Relaxed structures: Ag2Al2SeS3

In Ag2Al2SeS3, every Ag atom was replaced by Li, Cu or Au. Each began in the structure of Ag2Al2SeS3, and the atoms and the lattice relaxed within its symmetry.

Ag2Al2SeS3 (C2), relaxed in HISS (our DFT code):
{"group": "C2", "cell": {"a": 11.911, "b": 5.759, "c": 5.839, "beta": 118.5}, "sites": [["Ag", "4c", 0.1316, 0.115, 0.3712], ["Al", "4c", 0.1275, 0.632, 0.8833], ["S", "2a", 0, 0.8311, 0], ["S", "4c", 0.2496, 0.8802, 0.8], ["Se", "2b", 0, 0.4145, 0.5]]}

Ag2Al2SeS3 (C2), relaxed in optB88-vdW (CP2K):
{"group": "C2", "cell": {"a": 11.975, "b": 5.79, "c": 5.912, "beta": 118.79}, "sites": [["Ag", "4c", 0.1351, 0.1151, 0.3687], ["Al", "4c", 0.1266, 0.6317, 0.8813], ["S", "2a", 0, 0.8324, 0], ["S", "4c", 0.248, 0.883, 0.7981], ["Se", "2b", 0, 0.4079, 0.5]]}

Li2Al2SeS3 (C2), relaxed in HISS (our DFT code):
{"group": "C2", "cell": {"a": 11.68, "b": 5.594, "c": 5.657, "beta": 118.17}, "sites": [["Al", "4c", 0.1272, 0.6323, 0.8831], ["Li", "4c", 0.1315, 0.115, 0.371], ["S", "2a", 0, 0.8508, 0], ["S", "4c", 0.25, 0.3795, 0.218], ["Se", "2b", 0, 0.3955, 0.5]]}

Li2Al2SeS3 (C2), relaxed in optB88-vdW (CP2K):
{"group": "C2", "cell": {"a": 11.773, "b": 5.603, "c": 5.677, "beta": 118.04}, "sites": [["Al", "4c", 0.1268, 0.6325, 0.8825], ["Li", "4c", 0.1321, 0.1152, 0.3705], ["S", "2a", 0, 0.8552, 0], ["S", "4c", 0.2498, 0.88, 0.7782], ["Se", "2b", 0, 0.3894, 0.5]]}

Cu2Al2SeS3 (C2), relaxed in optB88-vdW (CP2K):
{"group": "C2", "cell": {"a": 11.952, "b": 5.417, "c": 5.428, "beta": 116.62}, "sites": [["Al", "4c", 0.1273, 0.6344, 0.8832], ["Cu", "4c", 0.1327, 0.1129, 0.3666], ["S", "2a", 0, 0.8688, 0], ["S", "4c", 0.2497, 0.8798, 0.7616], ["Se", "2b", 0, 0.377, 0.5]]}

Au2Al2SeS3 (C2), relaxed in PBEsol (our DFT code):
{"group": "C2", "cell": {"a": 11.641, "b": 5.734, "c": 5.66, "beta": 118.05}, "sites": [["Al", "4c", 0.1356, 0.3665, 0.3629], ["Au", "4c", 0.1273, 0.8799, 0.74], ["S", "2b", 0, 0.5537, 0.5], ["S", "4c", 0.2287, 0.6682, 0.2538], ["Se", "2a", 0, 0.1172, 0]]}

Au2Al2SeS3 (C2), relaxed in HISS (our DFT code):
{"group": "C2", "cell": {"a": 11.991, "b": 5.703, "c": 5.711, "beta": 118.25}, "sites": [["Al", "4c", 0.1313, 0.6185, 0.8772], ["Au", "4c", 0.1161, 0.142, 0.2744], ["S", "2a", 0, 0.8078, 0], ["S", "4c", 0.2358, 0.8939, 0.7765], ["Se", "2b", 0, 0.3834, 0.5]]}

Au2Al2SeS3 (C2), relaxed in optB88-vdW (CP2K):
{"group": "C2", "cell": {"a": 11.927, "b": 5.798, "c": 5.774, "beta": 118.86}, "sites": [["Al", "4c", 0.1326, 0.3672, 0.3685], ["Au", "4c", 0.1236, 0.8862, 0.751], ["S", "2b", 0, 0.5502, 0.5], ["S", "4c", 0.2286, 0.6597, 0.2654], ["Se", "2a", 0, 0.1236, 0]]}

Au2Al2SeS3 (C2), held on the lattice of Ag2Al2SeS3, relaxed in HSE06 (our DFT code):
{"group": "C2", "cell": {"a": 11.965, "b": 5.769, "c": 5.851, "beta": 118.43}, "sites": [["Al", "4c", 0.1312, 0.6187, 0.8647], ["Au", "4c", 0.1261, 0.129, 0.2334], ["S", "2a", 0, 0.8029, 0], ["S", "4c", 0.233, 0.9096, 0.7747], ["Se", "2b", 0, 0.3825, 0.5]]}

Au2Al2SeS3 (C2), held on the lattice of Ag2Al2SeS3, relaxed in PBEsol (our DFT code):
{"group": "C2", "cell": {"a": 11.975, "b": 5.656, "c": 5.735, "beta": 117.93}, "sites": [["Al", "4c", 0.133, 0.6162, 0.8656], ["Au", "4c", 0.1237, 0.1343, 0.2403], ["S", "2a", 0, 0.8048, 0], ["S", "4c", 0.2312, 0.9129, 0.761], ["Se", "2b", 0, 0.3683, 0.5]]}

Au2Al2SeS3 (C2), held on the lattice of Ag2Al2SeS3, relaxed in HISS (our DFT code):
{"group": "C2", "cell": {"a": 11.911, "b": 5.758, "c": 5.84, "beta": 118.5}, "sites": [["Al", "4c", 0.1313, 0.6176, 0.8775], ["Au", "4c", 0.113, 0.1438, 0.2727], ["S", "2a", 0, 0.8084, 0], ["S", "4c", 0.2373, 0.8914, 0.782], ["Se", "2b", 0, 0.3862, 0.5]]}

Au2Al2SeS3 (C2), held on the lattice of Ag2Al2SeS3, relaxed in optB88-vdW (CP2K):
{"group": "C2", "cell": {"a": 11.974, "b": 5.789, "c": 5.912, "beta": 118.77}, "sites": [["Al", "4c", 0.1319, 0.6167, 0.8661], ["Au", "4c", 0.1237, 0.1346, 0.2437], ["S", "2a", 0, 0.7998, 0], ["S", "4c", 0.23, 0.9111, 0.771], ["Se", "2b", 0, 0.3755, 0.5]]}
